Relaxed structures: TiAl

Films of TiAl with (001) faces were cut to different thicknesses. Each has the bulk's composition, and bare surfaces. Indices refer to the conventional cell of the ordered crystal (C2/m). On the hexagonal axes of the simpler crystal in which Al and Ti aren't told apart, (001) is of the type {10-11}. The in-plane lattice was held at the bulk's, and all atoms relaxed.

The (001) surface of TiAl (C2/m), 4.3 Å film, relaxed in PBEsol (GPAW):
4
Lattice="5.209 0.0012 0 -0.8299 2.8196 0 0 0 16.7183" pbc="T T F"
Ti 2.042 2.133 7.149
Al 4.605 1.355 7.471
Al 1.275 0.375 9.248
Ti 3.007 2.417 9.569

The (001) surface of TiAl (C2/m), 8.6 Å film, relaxed in PBEsol (GPAW):
8
Lattice="5.209 0.0012 0 -0.8299 2.8196 0 0 0 21.0418" pbc="T T F"
Ti 2.161 2.168 7.218
Al 4.747 1.397 7.466
Al 1.413 0.416 9.228
Ti 3.179 2.468 9.72
Ti 0.016 1.537 11.322
Al 2.612 0.769 11.814
Al 3.657 2.608 13.576
Ti 1.034 1.836 13.824

The (001) surface of TiAl (C2/m), 13.0 Å film, relaxed in PBEsol (GPAW):
12
Lattice="5.209 0.0012 0 -0.8299 2.8196 0 0 0 25.3653" pbc="T T F"
Ti 2.276 2.202 7.257
Al -0.355 1.427 7.524
Al 1.535 0.452 9.277
Ti 3.304 2.504 9.771
Ti 0.165 1.581 11.371
Al 2.738 0.806 11.846
Al 3.812 2.654 13.52
Ti 1.176 1.878 13.995
Ti 3.246 0.955 15.594
Al 0.636 0.187 16.089
Al 1.696 2.031 17.842
Ti 4.273 1.258 18.108

The (001) surface of TiAl (C2/m), 17.3 Å film, relaxed in PBEsol (GPAW):
16
Lattice="5.209 0.0012 0 -0.8299 2.8196 0 0 0 29.6889" pbc="T T F"
Ti 2.399 2.238 7.319
Al -0.233 1.463 7.585
Al 1.658 0.488 9.333
Ti 3.427 2.54 9.834
Ti 0.285 1.616 11.423
Al 2.854 0.84 11.908
Al 3.943 2.692 13.568
Ti 1.305 1.916 14.058
Ti 3.391 0.998 15.63
Al 0.753 0.222 16.121
Al 1.841 2.074 17.781
Ti 4.411 1.298 18.266
Ti 1.269 0.374 19.855
Al 3.038 2.426 20.355
Al -0.28 1.449 22.104
Ti 2.297 0.676 22.37
